Relaxed structures: Nb5Si3

In Nb5Si3, one Nb atom in 20 (8-fold site) was replaced by Sc or Mn. All runs used one cell of 32 atoms, in which the atoms and the lattice relaxed.

Nb5Si3 (P63/mcm), relaxed in r2SCAN+rVV10:
{"group": "P6_3/mcm", "cell": {"a": 7.541, "c": 5.242}, "sites": [["Nb", "4d", "1/3", "2/3", 0], ["Nb", "6g", 0, 0.2503, 0.25], ["Si", "6g", 0, 0.3932, 0.75]]}

Sc substituting for Nb (8-fold site) in Nb5Si3 (P63/mcm), 1 in 20, relaxed in r2SCAN:
{"group": "P312", "cell": {"a": 7.563, "c": 10.534}, "sites": [["Nb", "1d", "1/3", "2/3", 0.5], ["Nb", "1e", "2/3", "1/3", 0], ["Nb", "1f", "2/3", "1/3", 0.5], ["Nb", "2h", "1/3", "2/3", 0.2512], ["Nb", "2i", "2/3", "1/3", 0.251], ["Nb", "6l", 0.0006, 0.2481, 0.1272], ["Nb", "6l", 0.2512, 0.0001, 0.6261], ["Sc", "1c", "1/3", "2/3", 0], ["Si", "6l", 0.3931, 0.0002, 0.3762], ["Si", "6l", 0.3944, 0.0014, 0.8721]]}

Sc substituting for Nb (8-fold site) in Nb5Si3 (P63/mcm), 1 in 20, relaxed in PBEsol:
{"group": "P312", "cell": {"a": 7.516, "c": 10.465}, "sites": [["Nb", "1d", "1/3", "2/3", 0.5], ["Nb", "1e", "2/3", "1/3", 0], ["Nb", "1f", "2/3", "1/3", 0.5], ["Nb", "2h", "1/3", "2/3", 0.2509], ["Nb", "2i", "2/3", "1/3", 0.251], ["Nb", "6l", 0.0006, 0.2474, 0.1267], ["Nb", "6l", 0.2503, 0.0001, 0.6259], ["Sc", "1c", "1/3", "2/3", 0], ["Si", "6l", 0.3934, 0.0002, 0.376], ["Si", "6l", 0.3946, 0.0013, 0.8725]]}

Sc substituting for Nb (8-fold site) in Nb5Si3 (P63/mcm), 1 in 20, relaxed in r2SCAN+rVV10:
{"group": "P312", "cell": {"a": 7.548, "c": 10.507}, "sites": [["Nb", "1d", "1/3", "2/3", 0.5], ["Nb", "1e", "2/3", "1/3", 0], ["Nb", "1f", "2/3", "1/3", 0.5], ["Nb", "2h", "1/3", "2/3", 0.2511], ["Nb", "2i", "2/3", "1/3", 0.251], ["Nb", "6l", 0.0006, 0.2476, 0.1271], ["Nb", "6l", 0.2509, 0.0001, 0.6262], ["Sc", "1c", "1/3", "2/3", 0], ["Si", "6l", 0.3933, 0.0002, 0.3762], ["Si", "6l", 0.3946, 0.0013, 0.8722]]}

Sc substituting for Nb (8-fold site) in Nb5Si3 (P63/mcm), 1 in 20, relaxed in HSE06:
{"group": "P312", "cell": {"a": 7.536, "c": 10.484}, "sites": [["Nb", "1d", "1/3", "2/3", 0.5], ["Nb", "1e", "2/3", "1/3", 0], ["Nb", "1f", "2/3", "1/3", 0.5], ["Nb", "2h", "1/3", "2/3", 0.2514], ["Nb", "2i", "2/3", "1/3", 0.251], ["Nb", "6l", 0, 0.2513, 0.6269], ["Nb", "6l", 0.0008, 0.2483, 0.128], ["Sc", "1c", "1/3", "2/3", 0], ["Si", "6l", 0.3929, 0.0004, 0.3764], ["Si", "6l", 0.3943, 0.0015, 0.8724]]}

Mn substituting for Nb (8-fold site) in Nb5Si3 (P63/mcm), 1 in 20, spin-polarized, relaxed in r2SCAN:
{"group": "P312", "cell": {"a": 7.534, "c": 10.443}, "sites": [["Mn", "1c", "1/3", "2/3", 0], ["Nb", "1d", "1/3", "2/3", 0.5], ["Nb", "1e", "2/3", "1/3", 0], ["Nb", "1f", "2/3", "1/3", 0.5], ["Nb", "2h", "1/3", "2/3", 0.2468], ["Nb", "2i", "2/3", "1/3", 0.2497], ["Nb", "6l", 0.2479, 0.0006, 0.1264], ["Nb", "6l", 0.2522, 0.0004, 0.6278], ["Si", "6l", 0.0007, 0.3929, 0.3757], ["Si", "6l", 0.004, 0.3975, 0.8796]]}

Mn substituting for Nb (8-fold site) in Nb5Si3 (P63/mcm), 1 in 20, spin-polarized, relaxed in PBEsol:
{"group": "P312", "cell": {"a": 7.477, "c": 10.351}, "sites": [["Mn", "1c", "1/3", "2/3", 0], ["Nb", "1d", "1/3", "2/3", 0.5], ["Nb", "1e", "2/3", "1/3", 0], ["Nb", "1f", "2/3", "1/3", 0.5], ["Nb", "2h", "1/3", "2/3", 0.2446], ["Nb", "2i", "2/3", "1/3", 0.2488], ["Nb", "6l", 0.2463, 0.0025, 0.127], ["Nb", "6l", 0.2511, 0.0001, 0.6284], ["Si", "6l", 0.0009, 0.3934, 0.3752], ["Si", "6l", 0.0069, 0.4008, 0.8844]]}

Mn substituting for Nb (8-fold site) in Nb5Si3 (P63/mcm), 1 in 20, spin-polarized, relaxed in r2SCAN+rVV10:
{"group": "P312", "cell": {"a": 7.52, "c": 10.419}, "sites": [["Mn", "1c", "1/3", "2/3", 0], ["Nb", "1d", "1/3", "2/3", 0.5], ["Nb", "1e", "2/3", "1/3", 0], ["Nb", "1f", "2/3", "1/3", 0.5], ["Nb", "2h", "1/3", "2/3", 0.2467], ["Nb", "2i", "2/3", "1/3", 0.2496], ["Nb", "6l", 0.2474, 0.0007, 0.1263], ["Nb", "6l", 0.2518, 0.0003, 0.6278], ["Si", "6l", 0.0007, 0.3932, 0.3757], ["Si", "6l", 0.0042, 0.3979, 0.8799]]}

Mn substituting for Nb (8-fold site) in Nb5Si3 (P63/mcm), 1 in 20, spin-polarized, relaxed in HSE06:
{"group": "P312", "cell": {"a": 7.516, "c": 10.418}, "sites": [["Mn", "1c", "1/3", "2/3", 0], ["Nb", "1d", "1/3", "2/3", 0.5], ["Nb", "1e", "2/3", "1/3", 0], ["Nb", "1f", "2/3", "1/3", 0.5], ["Nb", "2h", "1/3", "2/3", 0.2486], ["Nb", "2i", "2/3", "1/3", 0.2506], ["Nb", "6l", 0.2469, 0.0003, 0.127], ["Nb", "6l", 0.2526, 0.0004, 0.6279], ["Si", "6l", 0.0005, 0.3923, 0.3764], ["Si", "6l", 0.0021, 0.3962, 0.8767]]}
